Relaxed structures: ScIn2AlN4

Films of ScIn2AlN4 with (100) faces were cut to different thicknesses. Each has the bulk's composition, and bare surfaces. The in-plane lattice was held at the bulk's, and all atoms relaxed.

ScIn2AlN4 (I-4), relaxed in r2SCAN+D3(BJ):
{"group": "I-4", "cell": {"a": 4.782, "c": 9.582}, "sites": [["Al", "2a", 0, 0, 0], ["In", "2b", 0, 0, 0.5], ["In", "2d", 0, 0.5, 0.75], ["N", "8g", 0.2194, 0.2322, 0.1177], ["Sc", "2c", 0, 0.5, 0.25]]}

The (100) surface of ScIn2AlN4 (I-4), 4.8 Å film, relaxed in r2SCAN:
16
Lattice="9.6106 0 0 0 4.7969 0 0 0 17.6217" pbc="T T F"
In 0.793 2.269 7.441
N 5.189 4.334 7.393
Sc 7.01 0.15 7.642
N 8.662 3.393 7.648
In 3.161 0.15 7.895
N 2.928 2.441 7.858
Al 4.672 2.894 8.409
N 1.222 0.583 8.673
N 6.027 1.815 8.949
Al 9.477 4.301 9.213
In 7.966 2.249 9.727
N 7.733 4.754 9.764
Sc 2.205 2.248 9.98
N 3.857 3.803 9.974
In 5.599 0.129 10.181
N 0.384 2.862 10.229

The (100) surface of ScIn2AlN4 (I-4), 4.8 Å film, relaxed in PBEsol:
16
Lattice="9.6089 0 0 0 4.7811 0 0 0 17.6217" pbc="T T F"
N 5.187 4.337 7.414
In 0.763 2.267 7.484
N 8.674 3.452 7.627
Sc 7.029 0.128 7.662
N 2.908 2.452 7.821
In 3.145 0.131 7.871
Al 4.671 2.862 8.392
N 1.254 0.596 8.719
N 6.059 1.794 8.903
Al 9.475 4.309 9.23
In 7.95 2.26 9.75
N 7.712 4.72 9.801
Sc 2.224 2.263 9.96
N 3.87 3.719 9.995
In 5.567 0.124 10.138
N 0.383 2.835 10.208

The (100) surface of ScIn2AlN4 (I-4), 4.8 Å film, relaxed in r2SCAN+D3(BJ):
16
Lattice="9.583 0 0 0 4.7823 0 0 0 17.6217" pbc="T T F"
In 0.787 2.263 7.436
N 5.178 4.323 7.383
Sc 6.994 0.158 7.645
N 8.631 3.379 7.655
N 2.919 2.438 7.847
In 3.151 0.149 7.879
Al 4.661 2.887 8.402
N 1.219 0.581 8.669
N 6.01 1.81 8.953
Al 9.452 4.286 9.22
In 7.942 2.242 9.742
N 7.71 4.736 9.775
Sc 2.203 2.233 9.977
N 3.839 3.794 9.966
In 5.579 0.128 10.186
N 0.387 2.851 10.239

The (100) surface of ScIn2AlN4 (I-4), 7.2 Å film, relaxed in r2SCAN:
24
Lattice="9.6106 0 0 0 4.7969 0 0 0 20.0123" pbc="T T F"
N 3.375 1.623 6.814
N 6.116 3.346 6.835
Sc 7.133 0.018 7.483
In 2.424 4.783 7.576
Al 4.811 2.411 7.683
In 0.318 2.73 7.662
N 5.961 1.251 8.698
N 3.639 3.481 8.795
N 8.443 3.798 8.841
N 1.027 1.115 8.928
In 4.852 0 10.006
Al 9.522 0 10.006
Sc 2.408 2.398 10.006
In 7.243 2.398 10.006
N 1.027 3.682 11.084
N 8.443 0.999 11.172
N 3.639 1.316 11.217
N 5.961 3.546 11.315
Al 4.811 2.386 12.329
In 2.424 0.014 12.436
In 0.318 2.067 12.35
Sc 7.133 4.779 12.529
N 6.116 1.451 13.178
N 3.375 3.174 13.198

The (100) surface of ScIn2AlN4 (I-4), 7.2 Å film, relaxed in PBEsol:
24
Lattice="9.6089 0 0 0 4.7811 0 0 0 20.0123" pbc="T T F"
N 6.107 3.375 6.817
N 3.267 1.735 6.886
Sc 7.139 0.034 7.471
In 2.446 0.017 7.617
Al 4.81 2.435 7.677
In 0.346 2.724 7.705
N 5.966 1.258 8.679
N 3.655 3.501 8.817
N 8.431 3.793 8.831
N 1.034 1.121 8.962
In 4.903 0 10.006
Al 9.513 0 10.006
Sc 2.442 2.391 10.006
In 7.241 2.391 10.006
N 1.034 3.66 11.05
N 8.431 0.989 11.182
N 3.655 1.28 11.196
N 5.966 3.523 11.333
In 0.346 2.057 12.307
Al 4.81 2.346 12.336
In 2.446 4.764 12.395
Sc 7.139 4.747 12.541
N 3.267 3.046 13.126
N 6.107 1.406 13.195

The (100) surface of ScIn2AlN4 (I-4), 7.2 Å film, relaxed in r2SCAN+D3(BJ):
24
Lattice="9.583 0 0 0 4.7823 0 0 0 20.0123" pbc="T T F"
N 3.362 1.625 6.804
N 6.109 3.329 6.833
Sc 7.118 0.023 7.482
In 2.418 4.769 7.57
Al 4.797 2.404 7.682
In 0.313 2.72 7.656
N 5.942 1.246 8.698
N 3.627 3.47 8.793
N 8.417 3.787 8.842
N 1.025 1.11 8.925
In 4.835 0 10.006
Al 9.495 0 10.006
Sc 2.397 2.391 10.006
In 7.221 2.391 10.006
N 1.025 3.672 11.088
N 8.417 0.995 11.171
N 3.627 1.312 11.22
N 5.942 3.536 11.314
Al 4.797 2.378 12.331
In 2.418 0.013 12.442
In 0.313 2.062 12.356
Sc 7.118 4.759 12.531
N 6.109 1.453 13.179
N 3.362 3.157 13.209

The (100) surface of ScIn2AlN4 (I-4), 9.6 Å film, relaxed in r2SCAN:
32
Lattice="9.6106 0 0 0 4.7969 0 0 0 22.4029" pbc="T T F"
N 2.849 2.075 6.667
N 5.885 3.482 6.814
Sc 6.966 0.052 7.388
In 2.784 0.255 7.662
In 0.819 2.646 7.704
Al 4.575 2.584 7.653
N 5.69 1.257 8.624
N 8.721 3.793 8.566
N 3.559 3.581 8.934
N 1.309 1.116 9.071
In 7.204 2.45 9.657
Al 0.085 0.017 9.921
In 4.768 0.072 10.166
Sc 2.464 2.413 10.259
N 8.44 1.074 10.833
N 1.156 3.747 11.151
N 5.961 3.449 11.252
N 3.634 1.324 11.57
Sc 7.269 4.783 12.144
In 9.574 2.326 12.237
Al 4.891 2.382 12.482
In 2.399 4.745 12.745
N 6.115 1.282 13.332
N 8.365 3.615 13.469
N 0.885 1.141 13.778
N 3.916 3.403 13.837
In 7.589 2.144 14.741
In 5.624 4.549 14.699
Al 9.38 4.611 14.75
Sc 2.161 2.347 15.015
N 1.079 3.713 15.589
N 7.655 0.323 15.736

The (100) surface of ScIn2AlN4 (I-4), 9.6 Å film, relaxed in PBEsol:
32
Lattice="9.6089 0 0 0 4.7811 0 0 0 22.4029" pbc="T T F"
N 2.849 2.069 6.663
N 5.901 3.461 6.841
Sc 6.975 0.052 7.422
In 2.78 0.256 7.675
Al 4.57 2.567 7.663
In 0.825 2.658 7.724
N 5.696 1.239 8.633
N 8.711 3.79 8.567
N 3.546 3.562 8.946
N 1.312 1.121 9.078
In 7.202 2.451 9.655
Al 0.082 0.019 9.927
In 4.762 0.067 10.172
Sc 2.461 2.399 10.271
N 8.432 1.082 10.834
N 1.159 3.735 11.153
N 5.964 3.436 11.25
N 3.628 1.309 11.569
Sc 7.265 4.772 12.132
In 9.566 2.324 12.231
Al 4.887 2.371 12.476
In 2.397 4.721 12.748
N 6.116 1.27 13.325
N 8.351 3.61 13.457
N 0.891 1.151 13.77
N 3.907 3.382 13.836
In 7.585 2.135 14.728
In 5.63 4.513 14.678
Al 9.374 4.604 14.74
Sc 2.171 2.338 14.981
N 1.096 3.71 15.562
N 7.653 0.321 15.739

The (100) surface of ScIn2AlN4 (I-4), 9.6 Å film, relaxed in r2SCAN+D3(BJ):
32
Lattice="9.583 0 0 0 4.7823 0 0 0 22.4029" pbc="T T F"
N 2.838 2.075 6.665
N 5.872 3.468 6.816
Sc 6.947 0.057 7.391
In 2.777 0.251 7.658
In 0.816 2.642 7.71
Al 4.562 2.576 7.656
N 5.672 1.252 8.629
N 8.693 3.782 8.57
N 3.549 3.569 8.936
N 1.306 1.111 9.071
In 7.183 2.446 9.659
Al 0.086 0.018 9.923
In 4.753 0.072 10.17
Sc 2.457 2.404 10.26
N 8.415 1.074 10.832
N 1.153 3.738 11.152
N 5.945 3.436 11.251
N 3.623 1.317 11.571
Sc 7.249 4.77 12.143
In 9.544 2.32 12.233
Al 4.877 2.374 12.48
In 2.392 4.727 12.744
N 6.098 1.28 13.332
N 8.341 3.604 13.467
N 0.881 1.14 13.774
N 3.902 3.391 13.832
In 7.569 2.14 14.745
In 5.607 4.532 14.693
Al 9.353 4.597 14.747
Sc 2.155 2.334 15.012
N 1.081 3.705 15.587
N 7.63 0.316 15.737

The (100) surface of ScIn2AlN4 (I-4), 12.0 Å film, relaxed in r2SCAN:
40
Lattice="9.6106 0 0 0 4.7969 0 0 0 24.7935" pbc="T T F"
N 2.81 2.07 6.733
N 5.804 3.534 6.762
Sc 6.957 0.042 7.346
In 2.755 0.233 7.711
In 0.762 2.639 7.741
Al 4.575 2.583 7.658
N 5.764 1.288 8.595
N 8.661 3.793 8.58
N 3.598 3.581 8.97
N 1.241 1.089 9.102
In 7.26 2.422 9.718
Al 0 0.009 9.966
In 4.916 0.031 10.116
Sc 2.456 2.401 10.229
N 8.411 1.058 10.994
N 1.039 3.665 11.104
N 6.101 3.46 11.287
N 3.762 1.323 11.411
In 2.366 0 12.397
Sc 7.267 0 12.397
Al 4.959 2.398 12.397
In 9.458 2.398 12.397
N 3.762 3.474 13.382
N 6.101 1.337 13.507
N 1.039 1.132 13.689
N 8.411 3.739 13.8
Sc 2.456 2.396 14.565
In 4.916 4.766 14.678
Al 0 4.788 14.828
In 7.26 2.375 15.076
N 1.241 3.708 15.692
N 3.598 1.216 15.823
N 8.661 1.004 16.213
N 5.764 3.509 16.198
In 0.762 2.158 17.052
Al 4.575 2.214 17.135
In 2.755 4.564 17.082
Sc 6.957 4.755 17.447
N 5.804 1.263 18.032
N 2.81 2.727 18.061

The (100) surface of ScIn2AlN4 (I-4), 12.0 Å film, relaxed in PBEsol:
40
Lattice="9.6089 0 0 0 4.7811 0 0 0 24.7935" pbc="T T F"
N 2.81 2.062 6.738
N 5.816 3.521 6.79
Sc 6.969 0.044 7.384
In 2.748 0.236 7.732
Al 4.569 2.57 7.672
In 0.769 2.65 7.764
N 5.77 1.276 8.605
N 8.652 3.788 8.585
N 3.586 3.564 8.988
N 1.241 1.095 9.116
In 7.259 2.42 9.721
Al 9.602 0.012 9.976
In 4.914 0.028 10.122
Sc 2.454 2.389 10.244
N 8.4 1.061 11.003
N 1.041 3.65 11.108
N 6.108 3.452 11.287
N 3.761 1.317 11.413
In 2.366 0 12.397
Sc 7.264 0 12.397
Al 4.964 2.391 12.397
In 9.453 2.391 12.397
N 3.761 3.464 13.381
N 6.108 1.329 13.507
N 1.041 1.131 13.685
N 8.4 3.72 13.79
Sc 2.454 2.392 14.55
In 4.914 4.753 14.671
Al 9.602 4.769 14.817
In 7.259 2.361 15.073
N 1.241 3.686 15.678
N 3.586 1.217 15.805
N 8.652 0.993 16.208
N 5.77 3.505 16.189
In 0.769 2.131 17.029
Al 4.569 2.211 17.121
In 2.748 4.545 17.061
Sc 6.969 4.737 17.41
N 5.816 1.261 18.004
N 2.81 2.719 18.055

The (100) surface of ScIn2AlN4 (I-4), 12.0 Å film, relaxed in r2SCAN+D3(BJ):
40
Lattice="9.583 0 0 0 4.7823 0 0 0 24.7935" pbc="T T F"
N 2.8 2.068 6.735
N 5.786 3.526 6.769
Sc 6.939 0.049 7.353
In 2.75 0.234 7.716
In 0.762 2.632 7.75
Al 4.56 2.578 7.667
N 5.744 1.285 8.602
N 8.636 3.782 8.585
N 3.586 3.571 8.98
N 1.24 1.084 9.108
In 7.24 2.418 9.719
Al 9.582 0.009 9.971
In 4.903 0.03 10.124
Sc 2.449 2.392 10.238
N 8.385 1.056 10.994
N 1.033 3.654 11.109
N 6.088 3.447 11.288
N 3.754 1.318 11.417
In 2.358 0 12.397
Sc 7.247 0 12.397
Al 4.949 2.391 12.397
In 9.424 2.391 12.397
N 3.754 3.464 13.377
N 6.088 1.335 13.505
N 1.033 1.128 13.684
N 8.385 3.726 13.8
Sc 2.449 2.39 14.555
In 4.903 4.752 14.67
Al 9.582 4.773 14.823
In 7.24 2.365 15.074
N 1.24 3.698 15.685
N 3.586 1.212 15.813
N 8.636 1 16.209
N 5.744 3.498 16.191
In 0.762 2.15 17.044
Al 4.56 2.204 17.127
In 2.75 4.548 17.077
Sc 6.939 4.734 17.441
N 5.786 1.256 18.025
N 2.8 2.715 18.058
